Relaxed structures: In2Al2P3As

Films of In2Al2P3As with (11-20) faces were cut to different thicknesses. Each has the bulk's composition, and bare surfaces. Indices refer to the conventional cell of the ordered crystal (P3m1). The in-plane lattice was held at the bulk's, and all atoms relaxed.

In2Al2P3As (P3m1), relaxed in HSE06:
{"group": "P3m1", "cell": {"a": 4.049, "c": 13.323}, "sites": [["Al", "1a", 0, 0, 0.7519], ["Al", "1c", "2/3", "1/3", 0.9981], ["As", "1a", 0, 0, 0.9372], ["In", "1a", 0, 0, 0.2454], ["In", "1c", "2/3", "1/3", 0.5062], ["P", "1a", 0, 0, 0.4366], ["P", "1c", "2/3", "1/3", 0.1759], ["P", "1c", "2/3", "1/3", 0.6987]]}

The (11-20) surface of In2Al2P3As (P3m1), 4.0 Å film, relaxed in HSE06:
16
Lattice="13.3229 0 0 0 7.0129 0 0 0 15.0187" pbc="T T F"
P 7.651 3.556 6.204
P 11.092 5.87 6.245
As 0.912 3.55 6.319
P 4.151 5.726 6.481
In 9.97 3.821 7.107
Al 3.128 3.793 7.216
In 6.524 5.53 7.223
Al 13.195 5.555 7.151
Al 3.128 0.287 7.803
In 6.524 2.023 7.796
In 9.97 0.314 7.912
Al 13.195 2.049 7.868
P 4.151 2.22 8.537
As 0.912 0.044 8.7
P 7.651 0.05 8.815
P 11.092 2.364 8.773

The (11-20) surface of In2Al2P3As (P3m1), 4.0 Å film, relaxed in PBEsol:
16
Lattice="13.287 0 0 0 6.9928 0 0 0 15.0187" pbc="T T F"
P 7.632 3.568 6.195
P 11.065 5.844 6.231
As 0.91 3.536 6.291
P 4.141 5.703 6.455
In 9.94 3.808 7.129
Al 3.118 3.775 7.224
In 6.502 5.529 7.237
Al 13.162 5.532 7.167
Al 3.118 0.278 7.795
In 6.502 2.033 7.782
In 9.94 0.312 7.89
Al 13.162 2.035 7.852
P 4.141 2.207 8.564
As 0.91 0.04 8.727
P 7.632 0.071 8.823
P 11.065 2.348 8.787

The (11-20) surface of In2Al2P3As (P3m1), 4.0 Å film, relaxed in r2SCAN:
16
Lattice="13.3428 0 0 0 7.0116 0 0 0 15.0187" pbc="T T F"
P 7.663 3.552 6.196
P 11.107 5.871 6.244
As 0.914 3.555 6.336
P 4.159 5.723 6.487
In 9.982 3.818 7.104
Al 13.212 5.559 7.146
Al 3.134 3.791 7.216
In 6.536 5.526 7.224
Al 3.134 0.285 7.803
In 6.536 2.02 7.794
In 9.982 0.312 7.915
Al 13.212 2.053 7.873
P 4.159 2.217 8.532
As 0.914 0.049 8.683
P 7.663 0.046 8.823
P 11.107 2.365 8.775

The (11-20) surface of In2Al2P3As (P3m1), 6.1 Å film, relaxed in HSE06:
24
Lattice="13.3229 0 0 0 7.0129 0 0 0 17.0374" pbc="T T F"
P 7.526 3.315 6.215
P 11.033 6.015 6.244
As 0.862 3.378 6.329
P 4.034 5.938 6.444
In 9.909 3.852 6.744
In 6.458 5.487 6.795
Al 13.189 5.499 6.884
Al 3.122 3.872 6.975
As 0.896 0.031 8.519
P 4.128 2.334 8.519
Al 0.13 2.44 8.519
In 6.778 2.384 8.519
P 11.039 2.392 8.519
Al 3.417 6.963 8.519
P 7.631 6.972 8.519
In 10.257 6.965 8.519
Al 3.122 3.872 10.062
In 6.458 5.487 10.242
Al 13.189 5.499 10.153
In 9.909 3.852 10.294
P 4.034 5.938 10.593
As 0.862 3.378 10.708
P 7.526 3.315 10.823
P 11.033 6.015 10.793

The (11-20) surface of In2Al2P3As (P3m1), 6.1 Å film, relaxed in PBEsol:
24
Lattice="13.287 0 0 0 6.9928 0 0 0 17.0374" pbc="T T F"
P 7.503 3.296 6.211
P 10.996 6.006 6.238
As 0.857 3.357 6.313
P 4.023 5.931 6.429
In 9.874 3.848 6.768
In 6.439 5.464 6.815
Al 13.149 5.473 6.903
Al 3.11 3.869 6.99
As 0.903 0.038 8.519
P 4.124 2.318 8.519
Al 0.145 2.45 8.519
In 6.758 2.393 8.519
P 11.019 2.377 8.519
Al 3.422 6.929 8.519
In 10.233 6.933 8.519
P 7.617 6.964 8.519
Al 3.11 3.869 10.048
Al 13.149 5.473 10.135
In 6.439 5.464 10.222
In 9.874 3.848 10.269
P 4.023 5.931 10.609
As 0.857 3.357 10.724
P 7.503 3.296 10.827
P 10.996 6.006 10.8

The (11-20) surface of In2Al2P3As (P3m1), 6.1 Å film, relaxed in r2SCAN:
24
Lattice="13.3428 0 0 0 7.0116 0 0 0 17.0374" pbc="T T F"
P 7.537 3.312 6.208
P 11.053 6.015 6.241
As 0.865 3.384 6.336
P 4.039 5.933 6.445
In 9.923 3.85 6.741
In 6.467 5.487 6.793
Al 13.211 5.504 6.879
Al 3.128 3.866 6.971
As 0.897 0.032 8.519
P 4.134 2.33 8.519
Al 0.127 2.436 8.519
In 6.786 2.387 8.519
P 11.059 2.389 8.519
Al 3.417 6.961 8.519
P 7.645 6.974 8.519
In 10.269 6.962 8.519
Al 3.128 3.866 10.066
In 6.467 5.487 10.244
Al 13.211 5.504 10.158
In 9.923 3.85 10.297
P 4.039 5.933 10.592
As 0.865 3.384 10.701
P 7.537 3.312 10.829
P 11.053 6.015 10.796

The (11-20) surface of In2Al2P3As (P3m1), 8.1 Å film, relaxed in HSE06:
32
Lattice="13.3229 0 0 0 7.0129 0 0 0 19.0561" pbc="T T F"
P 7.512 3.375 6.154
P 11.043 5.973 6.21
As 0.859 3.403 6.328
P 4.009 5.896 6.499
In 9.873 3.863 6.817
In 6.42 5.475 6.914
Al 13.16 5.476 6.989
Al 3.068 3.876 7.128
Al 0.08 2.387 8.419
In 6.718 2.357 8.356
In 10.179 7 8.369
P 11.015 2.379 8.51
Al 3.386 6.995 8.486
P 7.599 6.991 8.536
As 0.883 0.023 8.557
P 4.117 2.321 8.56
As 0.883 3.53 10.5
P 7.599 3.485 10.52
P 4.117 5.828 10.496
P 11.015 5.886 10.546
Al 3.386 3.489 10.57
Al 0.08 5.893 10.638
In 10.179 3.493 10.687
In 6.718 5.864 10.7
Al 3.068 0.369 11.928
In 6.42 1.969 12.142
Al 13.16 1.97 12.067
In 9.873 0.357 12.239
P 4.009 2.39 12.557
As 0.859 6.909 12.728
P 11.043 2.466 12.846
P 7.512 6.881 12.903

The (11-20) surface of In2Al2P3As (P3m1), 8.1 Å film, relaxed in PBEsol:
32
Lattice="13.287 0 0 0 6.9928 0 0 0 19.0561" pbc="T T F"
P 7.491 3.362 6.155
P 11.009 5.963 6.211
As 0.852 3.383 6.313
P 3.994 5.885 6.491
In 9.837 3.865 6.851
In 6.395 5.449 6.946
Al 13.118 5.444 7.02
Al 3.048 3.874 7.155
Al 0.089 2.387 8.418
In 6.703 2.361 8.362
In 10.151 6.973 8.375
P 10.99 2.367 8.516
Al 3.389 6.968 8.491
P 7.582 6.98 8.542
As 0.89 0.028 8.563
P 4.114 2.307 8.562
As 0.89 3.525 10.493
P 7.582 3.483 10.514
P 4.114 5.804 10.494
P 10.99 5.863 10.54
Al 3.389 3.472 10.565
Al 0.089 5.884 10.638
In 10.151 3.476 10.681
In 6.703 5.858 10.695
Al 3.048 0.377 11.901
Al 13.118 1.948 12.036
In 6.395 1.953 12.11
In 9.837 0.368 12.205
P 3.994 2.389 12.566
As 0.852 6.879 12.743
P 11.009 2.466 12.845
P 7.491 6.859 12.901

The (11-20) surface of In2Al2P3As (P3m1), 8.1 Å film, relaxed in r2SCAN:
32
Lattice="13.3428 0 0 0 7.0116 0 0 0 19.0561" pbc="T T F"
P 7.525 3.371 6.147
P 11.06 5.974 6.207
As 0.86 3.408 6.34
P 4.018 5.893 6.502
In 9.888 3.861 6.814
In 6.433 5.473 6.913
Al 13.182 5.483 6.978
Al 3.077 3.869 7.115
Al 0.079 2.384 8.423
In 6.724 2.359 8.354
In 10.191 6.997 8.368
P 11.036 2.377 8.51
Al 3.386 6.994 8.486
P 7.611 6.992 8.536
As 0.883 0.023 8.55
P 4.119 2.32 8.556
As 0.883 3.529 10.506
P 7.611 3.486 10.52
P 4.119 5.826 10.5
P 11.036 5.883 10.546
Al 3.386 3.488 10.571
Al 0.079 5.89 10.633
In 10.191 3.491 10.688
In 6.724 5.865 10.702
Al 3.077 0.364 11.941
In 6.433 1.968 12.143
Al 13.182 1.978 12.078
In 9.888 0.355 12.242
P 4.018 2.387 12.554
As 0.86 6.914 12.716
P 11.06 2.468 12.85
P 7.525 6.876 12.909

The (11-20) surface of In2Al2P3As (P3m1), 10.1 Å film, relaxed in HSE06:
40
Lattice="13.3229 0 0 0 7.0129 0 0 0 21.0748" pbc="T T F"
P 7.487 3.354 6.156
P 11.031 5.982 6.2
As 0.847 3.387 6.353
P 3.979 5.903 6.537
In 9.853 3.87 6.767
In 6.396 5.466 6.86
Al 13.146 5.47 6.968
Al 3.049 3.877 7.147
In 6.697 2.366 8.388
P 11.011 2.369 8.443
P 7.597 7.007 8.441
In 10.176 6.991 8.381
As 0.871 0.029 8.524
Al 0.076 2.388 8.457
Al 3.364 6.992 8.54
P 4.103 2.312 8.574
As 0.884 3.504 10.537
Al 3.389 3.511 10.537
P 7.55 3.479 10.537
In 10.111 3.5 10.537
Al 0.057 5.855 10.537
P 4.096 5.853 10.537
In 6.688 5.875 10.537
P 11.001 5.881 10.537
P 4.103 2.312 12.501
Al 3.364 6.992 12.534
As 0.871 0.029 12.551
Al 0.076 2.388 12.617
P 11.011 2.369 12.632
P 7.597 7.007 12.634
In 6.697 2.366 12.687
In 10.176 6.991 12.694
Al 3.049 3.877 13.928
Al 13.146 5.47 14.107
In 6.396 5.466 14.215
In 9.853 3.87 14.308
P 3.979 5.903 14.538
As 0.847 3.387 14.721
P 7.487 3.354 14.919
P 11.031 5.982 14.875

The (11-20) surface of In2Al2P3As (P3m1), 10.1 Å film, relaxed in PBEsol:
40
Lattice="13.287 0 0 0 6.9928 0 0 0 21.0748" pbc="T T F"
P 7.464 3.337 6.162
P 10.993 5.974 6.204
As 0.839 3.365 6.343
P 3.964 5.894 6.531
In 9.815 3.873 6.805
In 6.37 5.437 6.896
Al 13.099 5.438 6.999
Al 3.026 3.878 7.177
P 7.58 0.002 8.448
In 6.68 2.369 8.397
In 10.149 6.965 8.392
As 0.876 0.034 8.525
Al 0.083 2.389 8.462
P 10.985 2.358 8.451
Al 3.365 6.965 8.546
P 4.098 2.299 8.577
As 0.893 3.497 10.537
Al 3.394 3.497 10.537
P 7.532 3.473 10.537
In 10.085 3.486 10.537
Al 0.066 5.843 10.537
P 4.094 5.832 10.537
In 6.675 5.864 10.537
P 10.976 5.86 10.537
P 4.098 2.299 12.498
Al 3.365 6.965 12.529
As 0.876 0.034 12.55
P 7.58 0.002 12.627
Al 0.083 2.389 12.613
P 10.985 2.358 12.624
In 6.68 2.369 12.678
In 10.149 6.965 12.683
Al 3.026 3.878 13.898
Al 13.099 5.438 14.076
In 6.37 5.437 14.179
In 9.815 3.873 14.27
P 3.964 5.894 14.544
As 0.839 3.365 14.731
P 7.464 3.337 14.913
P 10.993 5.974 14.87

The (11-20) surface of In2Al2P3As (P3m1), 10.1 Å film, relaxed in r2SCAN:
40
Lattice="13.3428 0 0 0 7.0116 0 0 0 21.0748" pbc="T T F"
P 7.499 3.349 6.149
P 11.051 5.983 6.198
As 0.85 3.393 6.362
P 3.988 5.899 6.537
In 9.868 3.869 6.764
In 6.408 5.464 6.857
Al 13.168 5.476 6.962
Al 3.057 3.872 7.135
In 6.704 2.369 8.386
P 11.031 2.367 8.443
P 7.61 7.008 8.44
In 10.189 6.988 8.38
As 0.872 0.029 8.523
Al 0.075 2.385 8.46
Al 3.365 6.99 8.538
P 4.106 2.311 8.571
As 0.884 3.502 10.537
Al 3.387 3.509 10.537
P 7.56 3.48 10.537
In 10.123 3.498 10.537
Al 0.057 5.854 10.537
P 4.096 5.853 10.537
In 6.691 5.877 10.537
P 11.022 5.879 10.537
P 4.106 2.311 12.504
Al 3.365 6.99 12.537
As 0.872 0.029 12.552
Al 0.075 2.385 12.615
P 11.031 2.367 12.632
P 7.61 7.008 12.634
In 6.704 2.369 12.689
In 10.189 6.988 12.694
Al 3.057 3.872 13.94
Al 13.168 5.476 14.113
In 6.408 5.464 14.218
In 9.868 3.869 14.311
P 3.988 5.899 14.538
As 0.85 3.393 14.712
P 7.499 3.349 14.926
P 11.051 5.983 14.877
